Crystal record: LuAl2Ga6 (P6/mmm)

LuAl2Ga6 was modelled from ScAl2B6 (P6/mmm) by replacing B by Ga, then replacing Sc by Lu.

r2SCAN: meta-GGA DFT (VASP), gave the structure
PBEsol: plane-wave DFT (VASP), relaxed for itself
SevenNet-0: machine-learned potential, relaxed for itself

Computing times, on virtual CPUs of a shared Intel Xeon server
Method | k-points | One run
r2SCAN (VASP) | 5×5×11 | not given
r2SCAN (GPAW) | 5×5×11 | 4.1 min on 6 CPUs
PBEsol (VASP) | 5×5×11 | not given
rSCAN (GPAW) | 5×5×11 | 8.3 min on 2 CPUs
r2SCAN-L (VASP) | 5×5×11 | not given
SevenNet-0 | n/a | under 1 s on 1 CPU
One run is the wall time to compute the 9-atom cell from scratch, at fixed geometry with those k-points, plus any analysis of its bands, orbitals and charges, which differs between methods.

A machine-learned potential finds that this structure, once disturbed, distorts and gains at least 20 meV per atom. In a related crystal, the density of states at E_F still moved on a denser k-mesh. The density of states is a broadened average over interpolated bands, and can be 20% or more from the value at the Fermi level itself. A review of the runs doubts the density of states, as the k-mesh, or the interpolation on it, may be too coarse.

Formation energy (eV/atom): r2SCAN gives −0.057, PBEsol gives −0.123, SevenNet-0 gives −0.160
Volume per atom (Å³): r2SCAN gives 17.72, PBEsol gives 17.62, SevenNet-0 gives 18.23
Bulk modulus (GPa): SevenNet-0 gives 63
Density of states at E_F (states/eV per atom): r2SCAN gives 0.34, PBEsol gives 0.38

It has no band gap in r2SCAN.

At 0 K, SevenNet-0 finds it unstable, with imaginary vibration at the zone centre (down to 37i cm⁻¹).

The crystal is hexagonal (P6/mmm). Its primitive cell in extended XYZ format, in Å:
9
Lattice="7.8368 0 0 -3.9184 6.7868 0 0 0 2.9987" pbc="T T T"
Ga 2.662 0 1.499
Ga 5.175 0 1.499
Ga 1.331 2.305 1.499
Ga 2.587 4.482 1.499
Ga -1.331 2.305 1.499
Ga -2.587 4.482 1.499
Al 0 4.525 0
Al 3.918 2.262 0
Lu 0 0 0